Relaxed structures: Mg4SSe3

A uniaxial stress strained Mg4SSe3 along [001]. Positive strain is tensile. The atoms and the rest of the lattice relaxed, so that the only stress is the imposed one.

Mg4SSe3 (Pm-3m), relaxed in vdW-DF2 (VASP):
{"group": "Pm-3m", "cell": {"a": 5.531}, "sites": [["Mg", "1a", 0, 0, 0], ["Mg", "3c", 0, 0.5, 0.5], ["S", "1b", 0.5, 0.5, 0.5], ["Se", "3d", 0, 0, 0.5]]}

Mg4SSe3 (Pm-3m), -0.5% uniaxial strain along [001], relaxed in r2SCAN (VASP):
{"group": "P4/mmm", "cell": {"a": 5.406, "c": 5.373}, "sites": [["Mg", "1a", 0, 0, 0], ["Mg", "1c", 0.5, 0.5, 0], ["Mg", "2e", 0, 0.5, 0.5], ["S", "1d", 0.5, 0.5, 0.5], ["Se", "1b", 0, 0, 0.5], ["Se", "2f", 0, 0.5, 0]]}

Mg4SSe3 (Pm-3m), -0.5% uniaxial strain along [001], relaxed in PBEsol (Quantum ESPRESSO):
{"group": "P4/mmm", "cell": {"a": 5.393, "c": 5.36}, "sites": [["Mg", "1a", 0, 0, 0], ["Mg", "1c", 0.5, 0.5, 0], ["Mg", "2e", 0, 0.5, 0.5], ["S", "1d", 0.5, 0.5, 0.5], ["Se", "1b", 0, 0, 0.5], ["Se", "2f", 0, 0.5, 0]]}

Mg4SSe3 (Pm-3m), -0.5% uniaxial strain along [001], relaxed in LDA (VASP):
{"group": "P4/mmm", "cell": {"a": 5.34, "c": 5.308}, "sites": [["Mg", "1a", 0, 0, 0], ["Mg", "1c", 0.5, 0.5, 0], ["Mg", "2e", 0, 0.5, 0.5], ["S", "1d", 0.5, 0.5, 0.5], ["Se", "1b", 0, 0, 0.5], ["Se", "2f", 0, 0.5, 0]]}

Mg4SSe3 (Pm-3m), -0.5% uniaxial strain along [001], relaxed in vdW-DF2 (VASP):
{"group": "P4/mmm", "cell": {"a": 5.538, "c": 5.503}, "sites": [["Mg", "1a", 0, 0, 0], ["Mg", "1c", 0.5, 0.5, 0], ["Mg", "2e", 0, 0.5, 0.5], ["S", "1d", 0.5, 0.5, 0.5], ["Se", "1b", 0, 0, 0.5], ["Se", "2f", 0, 0.5, 0]]}

Mg4SSe3 (Pm-3m), -1% uniaxial strain along [001], relaxed in r2SCAN (VASP):
{"group": "P4/mmm", "cell": {"a": 5.413, "c": 5.346}, "sites": [["Mg", "1a", 0, 0, 0], ["Mg", "1c", 0.5, 0.5, 0], ["Mg", "2e", 0, 0.5, 0.5], ["S", "1d", 0.5, 0.5, 0.5], ["Se", "1b", 0, 0, 0.5], ["Se", "2f", 0, 0.5, 0]]}

Mg4SSe3 (Pm-3m), -1% uniaxial strain along [001], relaxed in PBEsol (Quantum ESPRESSO):
{"group": "P4/mmm", "cell": {"a": 5.398, "c": 5.333}, "sites": [["Mg", "1a", 0, 0, 0], ["Mg", "1c", 0.5, 0.5, 0], ["Mg", "2e", 0, 0.5, 0.5], ["S", "1d", 0.5, 0.5, 0.5], ["Se", "1b", 0, 0, 0.5], ["Se", "2f", 0, 0.5, 0]]}

Mg4SSe3 (Pm-3m), -1% uniaxial strain along [001], relaxed in LDA (VASP):
{"group": "P4/mmm", "cell": {"a": 5.346, "c": 5.282}, "sites": [["Mg", "1a", 0, 0, 0], ["Mg", "1c", 0.5, 0.5, 0], ["Mg", "2e", 0, 0.5, 0.5], ["S", "1d", 0.5, 0.5, 0.5], ["Se", "1b", 0, 0, 0.5], ["Se", "2f", 0, 0.5, 0]]}

Mg4SSe3 (Pm-3m), -1% uniaxial strain along [001], relaxed in vdW-DF2 (VASP):
{"group": "P4/mmm", "cell": {"a": 5.545, "c": 5.475}, "sites": [["Mg", "1a", 0, 0, 0], ["Mg", "1c", 0.5, 0.5, 0], ["Mg", "2e", 0, 0.5, 0.5], ["S", "1d", 0.5, 0.5, 0.5], ["Se", "1b", 0, 0, 0.5], ["Se", "2f", 0, 0.5, 0]]}

Mg4SSe3 (Pm-3m), -1.5% uniaxial strain along [001], relaxed in r2SCAN (VASP):
{"group": "P4/mmm", "cell": {"a": 5.419, "c": 5.319}, "sites": [["Mg", "1a", 0, 0, 0], ["Mg", "1c", 0.5, 0.5, 0], ["Mg", "2e", 0, 0.5, 0.5], ["S", "1d", 0.5, 0.5, 0.5], ["Se", "1b", 0, 0, 0.5], ["Se", "2f", 0, 0.5, 0]]}

Mg4SSe3 (Pm-3m), -1.5% uniaxial strain along [001], relaxed in vdW-DF2 (VASP):
{"group": "P4/mmm", "cell": {"a": 5.553, "c": 5.448}, "sites": [["Mg", "1a", 0, 0, 0], ["Mg", "1c", 0.5, 0.5, 0], ["Mg", "2e", 0, 0.5, 0.5], ["S", "1d", 0.5, 0.5, 0.5], ["Se", "1b", 0, 0, 0.5], ["Se", "2f", 0, 0.5, 0]]}

Mg4SSe3 (Pm-3m), -1.5% uniaxial strain along [001], other dimensions held, relaxed in r2SCAN (VASP):
{"group": "P4/mmm", "cell": {"a": 5.4, "c": 5.319}, "sites": [["Mg", "1a", 0, 0, 0], ["Mg", "1c", 0.5, 0.5, 0], ["Mg", "2e", 0, 0.5, 0.5], ["S", "1d", 0.5, 0.5, 0.5], ["Se", "1b", 0, 0, 0.5], ["Se", "2f", 0, 0.5, 0]]}

Mg4SSe3 (Pm-3m), -1.5% uniaxial strain along [001], other dimensions held, relaxed in PBEsol (Quantum ESPRESSO):
{"group": "P4/mmm", "cell": {"a": 5.387, "c": 5.306}, "sites": [["Mg", "1a", 0, 0, 0], ["Mg", "1c", 0.5, 0.5, 0], ["Mg", "2e", 0, 0.5, 0.5], ["S", "1d", 0.5, 0.5, 0.5], ["Se", "1b", 0, 0, 0.5], ["Se", "2f", 0, 0.5, 0]]}

Mg4SSe3 (Pm-3m), -1.5% uniaxial strain along [001], other dimensions held, relaxed in LDA (VASP):
{"group": "P4/mmm", "cell": {"a": 5.335, "c": 5.255}, "sites": [["Mg", "1a", 0, 0, 0], ["Mg", "1c", 0.5, 0.5, 0], ["Mg", "2e", 0, 0.5, 0.5], ["S", "1d", 0.5, 0.5, 0.5], ["Se", "1b", 0, 0, 0.5], ["Se", "2f", 0, 0.5, 0]]}

Mg4SSe3 (Pm-3m), -1.5% uniaxial strain along [001], other dimensions held, relaxed in vdW-DF2 (VASP):
{"group": "P4/mmm", "cell": {"a": 5.531, "c": 5.448}, "sites": [["Mg", "1a", 0, 0, 0], ["Mg", "1c", 0.5, 0.5, 0], ["Mg", "2e", 0, 0.5, 0.5], ["S", "1d", 0.5, 0.5, 0.5], ["Se", "1b", 0, 0, 0.5], ["Se", "2f", 0, 0.5, 0]]}
